Computed properties of WHfTe4 (P3m1)

This crystal was derived from WSnSe4 (P3m1; itself made from SnS2 by substitution) by replacing Sn by Hf, then replacing Se by Te.

We optimised the atoms and lattice with plane-wave rev-vdW-DF2 in VASP, keeping the symmetry.

Computing times, on virtual CPUs of a shared server
Method | k-points | One run
rev-vdW-DF2 (VASP) | 12×12×3 | 5.5 min on 1 CPU
r2SCAN+rVV10 (VASP) | 12×12×3 | 8.7 min on 1 CPU
One run is the wall time to compute the 6-atom cell from scratch, at fixed geometry with those k-points, plus any analysis of its bands, orbitals and charges, which differs between methods.

A machine-learned potential finds that this structure, once disturbed, distorts and gains at least 95 meV per atom. The density of states is a broadened average over interpolated bands, and can be 20% or more from the value at the Fermi level itself.

The crystal is trigonal (P3m1). Its primitive cell in extended XYZ format, in Å:
6
Lattice="3.734 0 0 -1.867 3.2338 0 0 0 13.71" pbc="T T T"
Te 1.867 1.078 10.295
Te 0 2.156 3.593
Te 0 0 13.566
Te 0 0 6.818
Hf 1.867 1.078 1.729
W 0 2.156 8.557

Property | rev-vdW-DF2
Formation energy (eV/atom) | −0.293
Volume per atom (Å³) | 27.59
Density of states at E_F (states/eV per atom) | 0.34

It has no band gap in rev-vdW-DF2, and the states at the Fermi level are mainly W d, Hf d and Te p.